Relaxed structures: PbS

In PbS, one S atom in 16 was replaced by Ge or I. All runs used one cell of 32 atoms, in which the atoms and the lattice relaxed.

Ge substituting for S in PbS (Fm-3m), 1 in 16, spin-polarized, relaxed in r2SCAN+rVV10:
{"group": "Im-3m", "cell": {"a": 11.869}, "sites": [["Ge", "2a", 0, 0, 0], ["Pb", "8c", 0.25, 0.25, 0.25], ["Pb", "12d", 0, 0.25, 0.5], ["Pb", "12e", 0, 0, 0.2494], ["S", "6b", 0, 0, 0.5], ["S", "24h", 0, 0.2506, 0.2506]]}

Ge substituting for S in PbS (Fm-3m), 1 in 16, spin-polarized, relaxed in rVV10 (doubtful):
{"group": "Im-3m", "cell": {"a": 12.058}, "sites": [["Ge", "2a", 0, 0, 0], ["Pb", "8c", 0.25, 0.25, 0.25], ["Pb", "12d", 0, 0.25, 0.5], ["Pb", "12e", 0, 0, 0.251], ["S", "6b", 0, 0, 0.5], ["S", "24h", 0, 0.2507, 0.2507]]}

I substituting for S in PbS (Fm-3m), 1 in 16, relaxed in r2SCAN+rVV10:
{"group": "Im-3m", "cell": {"a": 11.99}, "sites": [["I", "2a", 0, 0, 0], ["Pb", "8c", 0.25, 0.25, 0.25], ["Pb", "12d", 0, 0.25, 0.5], ["Pb", "12e", 0, 0, 0.2675], ["S", "6b", 0, 0, 0.5], ["S", "24h", 0, 0.2502, 0.2502]]}

I substituting for S in PbS (Fm-3m), 1 in 16, relaxed in rVV10:
{"group": "Im-3m", "cell": {"a": 12.167}, "sites": [["I", "2a", 0, 0, 0], ["Pb", "8c", 0.25, 0.25, 0.25], ["Pb", "12d", 0, 0.25, 0.5], ["Pb", "12e", 0, 0, 0.2672], ["S", "6b", 0, 0, 0.5], ["S", "24h", 0, 0.2502, 0.2502]]}
